Crystal record: Ru3PtNi3Ge4 (P3m1)

The starting structure is that of Ni7Ge4 (P-6m2), with 3/7 of the Ni replaced by Ru and 1/7 of the Ni replaced by Pt in one ordered arrangement.

How was it computed?
PBEsol: plane-wave DFT (VASP), gave the structure
MACE-MPA-0: machine-learned potential, relaxed for itself

Computing times, on virtual CPUs of a shared server
Method | k-points | One run
PBEsol (VASP) | 9×9×3 | 3 min on 2 CPUs
r2SCAN (VASP) | 9×9×3 | 6.9 min on 2 CPUs
MACE-MPA-0 | n/a | under 1 s on 1 CPU
One run is the wall time to compute the 11-atom cell from scratch, at fixed geometry with those k-points, plus any analysis of its bands, orbitals and charges, which differs between methods.

The density of states is a broadened average over interpolated bands, and can be 20% or more from the value at the Fermi level itself. The properties listed below are for a state with no moment on Ni.

What does the calculation predict?
Property | PBEsol | MACE-MPA-0
Formation energy (eV/atom) | −0.190 | −0.163
Volume per atom (Å³) | 13.72 | 14.21
Bulk modulus (GPa) | n/a | 195
Density of states within 0.4 eV of E_F (states/eV per atom) | 0.72 | n/a

It has no band gap in PBEsol, and the states at the Fermi level are mainly Ru d and Ni d.

What is known of its stability?
At 0 K, MACE-MPA-0 finds no imaginary vibration in a supercell of 44 atoms.

Where are the atoms?
The crystal is trigonal (P3m1). Its primitive cell in POSCAR format:
Ru3PtNi3Ge4
1.0
-2.0048 3.4724 0
-2.0048 -3.4724 0
0 0 10.8367
Ni Ge Ru Pt
3 4 3 1
Direct
0 0 0.106
0.6667 0.3333 0.5012
0.3333 0.6667 0.7595
0.6667 0.3333 0.2794
0.6667 0.3333 0.7519
0.3333 0.6667 0.9866
0.3333 0.6667 0.5201
0 0 0.371
0 0 0.8804
0 0 0.6282
0.3333 0.6667 0.2157